MgTeO4 (I-4)

This crystal was derived from MgSeO4 (I-4) by replacing Se by Te.

HSE06: hybrid DFT (VASP), gave the structure
r2SCAN: meta-GGA DFT (VASP), relaxed for itself
MACE-MPA-0+D3(BJ): machine-learned potential, relaxed for itself
MS0: meta-GGA DFT (VASP), relaxed for itself

Computing times, on virtual CPUs of a shared Intel Xeon server
Method | k-points | One run
HSE06 (VASP) | 4×4×4 | 9.4 min on 4 CPUs
r2SCAN (VASP) | 6×6×6 | 2.2 min on 1 CPU
MS0 (VASP) | 6×6×6 | 1.8 min on 1 CPU
revTPSS (VASP) | 6×6×6 | 3.6 min on 1 CPU
HSEsol (VASP) | 3×3×3 | 3 min on 1 CPU
HSE06+BSE (VASP) | 7×7×7 | 18 min on 16 CPUs
MACE-MPA-0+D3(BJ) | n/a | under 1 s on 1 CPU
One run is the wall time to compute the 6-atom cell from scratch, at fixed geometry with those k-points, plus any analysis of its bands, orbitals and charges, which differs between methods. Semilocal runs correct the energies, forces and stresses of HSE06 (VASP) and HSEsol (VASP) for a coarse k-mesh, and a single run's time leaves them out. The time of a method with +BSE in its name includes its semilocal bands and screening, but not the run whose gap it borrows.

Spin-orbit coupling is left out of the properties listed below, though the crystal holds Te. MS0 is the first meta-GGA “made simple”. MS0 typically makes a semiconductor's gap 0.6 eV too narrow.

The crystal is tetragonal (I-4). Its primitive cell in POSCAR format:
MgTeO4
1.0
-2.8678 2.8678 4.1247
2.8678 -2.8678 4.1247
2.8678 2.8678 -4.1247
O Mg Te
4 1 1
Direct
0.0222 0.3909 0.1592
0.6091 0.7683 0.6312
0.2317 0.8629 0.8408
0.1371 0.9778 0.3688
0 0 0
0.25 0.75 0.5

Mg has 4 O at 1.94 Å; Te has 4 O at 1.80 Å.

Property | HSE06 | r2SCAN | MACE-MPA-0+D3(BJ) | MS0
Band gap (eV) | 5.06 | 3.76 | n/a | 3.57
Formation energy (eV/atom) | −1.492 | −1.582 | −1.559 | −1.586
Volume per atom (Å³) | 22.61 | 21.75 | 20.76 | 21.80
Bulk modulus (GPa) | n/a | n/a | 14 | n/a
Harmonic-mean electron mass (m_e) | n/a | 0.733 | n/a | 0.748
Shear modulus (GPa) | n/a | n/a | 6 | n/a

In HSE06 the gap is direct; the valence edge is mainly O p; the conduction edge is mainly O p and Te s. Excitons were added by the Bethe-Salpeter equation (HSE06+BSE, in VASP), on PBEsol bands moved rigidly to the gap of HSE06. In tests, such excitons' binding energies lay up to 35% above those of published calculations. The ions are held still. In a polar crystal their screening weakens the real binding, at times severalfold if it is well under 1 eV. HSE06's gap is often 1 to 3 eV too narrow in a wide-gap crystal, and about 1 eV in a thin film, which puts the excitons too low by as much, and an index up to 15% too high. In HSE06+BSE, the lowest direct exciton's binding energy is 2.93 eV and the lowest bright exciton's energy is 3.00 eV. The binding energy counts from the smallest direct gap, and that exciton is dark or weak.

At 0 K, r2SCAN finds no imaginary vibration at the zone centre.